Computed properties of Pd4Sn2Si3 (Amm2)

This crystal was derived from Pd4Ge2Si3 (Amm2; itself made from Pd2Si by substitution) by replacing Ge by Sn.

Method
r2SCAN: meta-GGA DFT (VASP), gave the structure
PBE: plane-wave DFT (GPAW), relaxed for itself

Computing times, on virtual CPUs of a shared server
Method | k-points | One run
r2SCAN (VASP) | 11×5×5 | not given
PBE (GPAW) | 11×5×5 | 2.8 min on 8 CPUs
r2SCAN+rVV10 (VASP) | 11×5×5 | not given
One run is the wall time to compute the 9-atom cell from scratch, at fixed geometry with those k-points, plus any analysis of its bands, orbitals and charges, which differs between methods.

An atom moved by 1.8 Å as the cell relaxed, so its bonds may not be those that it was built with. The cell's proportions changed by 68% as it relaxed. A machine-learned potential finds that this structure, once disturbed, distorts and gains at least 51 meV per atom. The density of states is a broadened average over interpolated bands, and can be 20% or more from the value at the Fermi level itself.

Structure
Orthorhombic, Amm2 (No. 38), with a = 2.981 Å, b = 9.408 Å, c = 12.597 Å
Si 4d (0, 0.201, 0.4962), 2b (1/2, 0, 0.2081)
Sn 4d (0, 0.339, 0.3110)
Pd 2a (0, 0, 0.3561), 2b (1/2, 0, 0.5451), 4e (1/2, 0.230, 0.1382)

Properties
Property | Method and value
Formation energy (eV/atom) | r2SCAN gives −0.197, PBE gives −0.224
Volume per atom (Å³) | r2SCAN gives 19.63, PBE gives 20.20
Density of states at E_F (states/eV per atom) | r2SCAN gives 0.39, PBE gives 0.44

It has no band gap in r2SCAN. The machine-learned potential MACE-MPA-0 has no result, as it relaxes the parent to another structure.